Relaxed structures: TiH

Biaxial strain was applied to TiH in the (001) plane. Positive strain is tensile. The atoms and the rest of the lattice relaxed, so that the only stress is the imposed one.

TiH (P42/mmc), unstable to distortion according to a learned potential, relaxed in r2SCAN (VASP):
{"group": "P4_2/mmc", "cell": {"a": 2.95, "c": 4.563}, "sites": [["H", "2e", 0, 0, 0.25], ["Ti", "2c", 0, 0.5, 0]]}

TiH (P42/mmc), unstable to distortion according to a learned potential, relaxed in WC (SIESTA):
{"group": "P4_2/mmc", "cell": {"a": 2.912, "c": 4.566}, "sites": [["H", "2e", 0, 0, 0.25], ["Ti", "2c", 0, 0.5, 0]]}

TiH (P42/mmc), -2.4% biaxial strain in the (001) plane, relaxed in r2SCAN (VASP):
{"group": "P4_2/mmc", "cell": {"a": 2.879, "c": 4.659}, "sites": [["H", "2e", 0, 0, 0.25], ["Ti", "2c", 0, 0.5, 0]]}

TiH (P42/mmc), -2.4% biaxial strain in the (001) plane, relaxed in PBEsol (VASP):
{"group": "P4_2/mmc", "cell": {"a": 2.841, "c": 4.661}, "sites": [["H", "2e", 0, 0, 0.25], ["Ti", "2c", 0, 0.5, 0]]}

TiH (P42/mmc), -2.4% biaxial strain in the (001) plane, relaxed in WC (SIESTA):
{"group": "P4_2/mmc", "cell": {"a": 2.842, "c": 4.663}, "sites": [["H", "2e", 0, 0, 0.25], ["Ti", "2c", 0, 0.5, 0]]}

TiH (P42/mmc), -1.2% biaxial strain in the (001) plane, relaxed in r2SCAN (VASP):
{"group": "P4_2/mmc", "cell": {"a": 2.914, "c": 4.613}, "sites": [["H", "2e", 0, 0, 0.25], ["Ti", "2c", 0, 0.5, 0]]}

TiH (P42/mmc), -1.2% biaxial strain in the (001) plane, relaxed in PBEsol (VASP):
{"group": "P4_2/mmc", "cell": {"a": 2.876, "c": 4.613}, "sites": [["H", "2e", 0, 0, 0.25], ["Ti", "2c", 0, 0.5, 0]]}

TiH (P42/mmc), -1.2% biaxial strain in the (001) plane, relaxed in WC (SIESTA):
{"group": "P4_2/mmc", "cell": {"a": 2.877, "c": 4.613}, "sites": [["H", "2e", 0, 0, 0.25], ["Ti", "2c", 0, 0.5, 0]]}

TiH (P42/mmc), +1.2% biaxial strain in the (001) plane, relaxed in r2SCAN (VASP):
{"group": "P4_2/mmc", "cell": {"a": 2.985, "c": 4.513}, "sites": [["H", "2e", 0, 0, 0.25], ["Ti", "2c", 0, 0.5, 0]]}

TiH (P42/mmc), +1.2% biaxial strain in the (001) plane, relaxed in PBEsol (VASP):
{"group": "P4_2/mmc", "cell": {"a": 2.946, "c": 4.515}, "sites": [["H", "2e", 0, 0, 0.25], ["Ti", "2c", 0, 0.5, 0]]}

TiH (P42/mmc), +1.2% biaxial strain in the (001) plane, relaxed in WC (SIESTA):
{"group": "P4_2/mmc", "cell": {"a": 2.947, "c": 4.516}, "sites": [["H", "2e", 0, 0, 0.25], ["Ti", "2c", 0, 0.5, 0]]}

TiH (P42/mmc), +2.4% biaxial strain in the (001) plane, relaxed in r2SCAN (VASP):
{"group": "P4_2/mmc", "cell": {"a": 3.021, "c": 4.462}, "sites": [["H", "2e", 0, 0, 0.25], ["Ti", "2c", 0, 0.5, 0]]}

TiH (P42/mmc), +2.4% biaxial strain in the (001) plane, relaxed in PBEsol (VASP):
{"group": "P4_2/mmc", "cell": {"a": 2.981, "c": 4.463}, "sites": [["H", "2e", 0, 0, 0.25], ["Ti", "2c", 0, 0.5, 0]]}

TiH (P42/mmc), +2.4% biaxial strain in the (001) plane, relaxed in WC (SIESTA):
{"group": "P4_2/mmc", "cell": {"a": 2.982, "c": 4.462}, "sites": [["H", "2e", 0, 0, 0.25], ["Ti", "2c", 0, 0.5, 0]]}

TiH (P42/mmc), +2.4% biaxial strain in the (001) plane, other dimensions held, relaxed in r2SCAN (VASP):
{"group": "P4_2/mmc", "cell": {"a": 3.021, "c": 4.563}, "sites": [["H", "2e", 0, 0, 0.25], ["Ti", "2c", 0, 0.5, 0]]}

TiH (P42/mmc), +2.4% biaxial strain in the (001) plane, other dimensions held, relaxed in PBEsol (VASP):
{"group": "P4_2/mmc", "cell": {"a": 2.981, "c": 4.565}, "sites": [["H", "2e", 0, 0, 0.25], ["Ti", "2c", 0, 0.5, 0]]}

TiH (P42/mmc), +2.4% biaxial strain in the (001) plane, other dimensions held, relaxed in WC (SIESTA):
{"group": "P4_2/mmc", "cell": {"a": 2.982, "c": 4.566}, "sites": [["H", "2e", 0, 0, 0.25], ["Ti", "2c", 0, 0.5, 0]]}
